Relaxed structures: NiAl2O4

In NiAl2O4, one Ni atom in 4 was replaced by Co, Se or Te. All runs used one cell of 28 atoms, in which the atoms and the lattice relaxed.

Co substituting for Ni in NiAl2O4 (I41/amd), 1 in 4, spin-polarized, relaxed in PBEsol:
{"group": "P-4m2", "cell": {"a": 5.711, "c": 8.067}, "sites": [["Al", "4j", 0, 0.2505, 0.3751], ["Al", "4k", 0.2504, 0.5, 0.1251], ["Co", "1a", 0, 0, 0], ["Ni", "1c", 0.5, 0.5, 0.5], ["Ni", "2g", 0, 0.5, 0.7475], ["O", "4j", 0, 0.2218, 0.6114], ["O", "4j", 0, 0.2772, 0.1383], ["O", "4k", 0.2217, 0.5, 0.3612], ["O", "4k", 0.2771, 0.5, 0.8886]]}

Se substituting for Ni in NiAl2O4 (I41/amd), 1 in 4, spin-polarized, relaxed in PBEsol:
28
Lattice="-0.0126 -4.0835 -4.0207 -0.0165 -4.1206 4.061 -8.2229 -0.029 0.0042" pbc="T T T"
O -0.804 -3.23 -3.175
Al -7.173 -3.154 -3.055
Al -1.015 -5.042 -2.92
O -5.241 -3.028 -2.944
O -2.974 -5.185 -2.835
Se -2.423 -1.705 -1.652
O -7.107 -3.039 -1.123
O -5.318 -1.247 -1.129
O -2.941 -6.984 -1.024
O -1.143 -5.174 -1.029
Al -3.092 -5.113 -0.969
Al -5.235 -3.161 -1.002
Al -7.188 -1.107 -1.035
Al -1.008 -7.075 -0.924
O -5.018 -5.04 -0.865
O -3.31 -3.244 -0.771
Ni -8.21 -4.069 0.133
O -3.273 -4.925 0.917
O -7.315 -1.014 0.871
Al -5.233 -5.204 1.005
O -5.09 -3.235 0.964
O -7.091 -5.35 1.097
Al -3.166 -2.993 1.114
O -1.218 -2.89 1.141
Ni -6.22 -2.103 2.039
O -0.893 -4.992 3.142
O -7.319 -3.302 3.079
Ni -4.01 -4.286 3.878

Te substituting for Ni in NiAl2O4 (I41/amd), 1 in 4, spin-polarized, relaxed in PBEsol:
28
Lattice="0.028 -4.2032 -4.24 -0.0542 -4.0101 4.0487 -8.0903 -0.0271 0.0844" pbc="T T T"
Ni -4.25 -4.362 -4.048
Al -0.944 -5.258 -3.167
O -2.92 -5.324 -3.024
Te -1.719 -2.402 -1.837
O -1.145 -5.293 -1.282
O -6.994 -2.987 -1.261
Al -0.992 -7.168 -1.227
O -2.954 -7.145 -1.225
Al -3.102 -5.283 -1.061
Al -5.144 -3.13 -1.051
O -4.978 -5.022 -0.94
O -3.238 -3.249 -0.861
Ni -0.232 -3.864 -0.275
O -0.839 -7.38 0.632
Al -7.022 -7.156 0.835
O -3.198 -4.992 0.852
O -5.01 -3.215 0.853
O -7.165 -0.926 0.908
Al -5.137 -5.11 0.957
O -5.176 -7.014 1.086
O -7.069 -5.194 1.051
Al -3.134 -3.087 1.141
O -1.205 -2.927 1.153
Ni -5.899 -1.907 1.96
O -5.205 -5.232 2.863
Al -7.048 -5.003 2.997
O -0.92 -4.859 3.186
O -7.192 -3.114 3.176
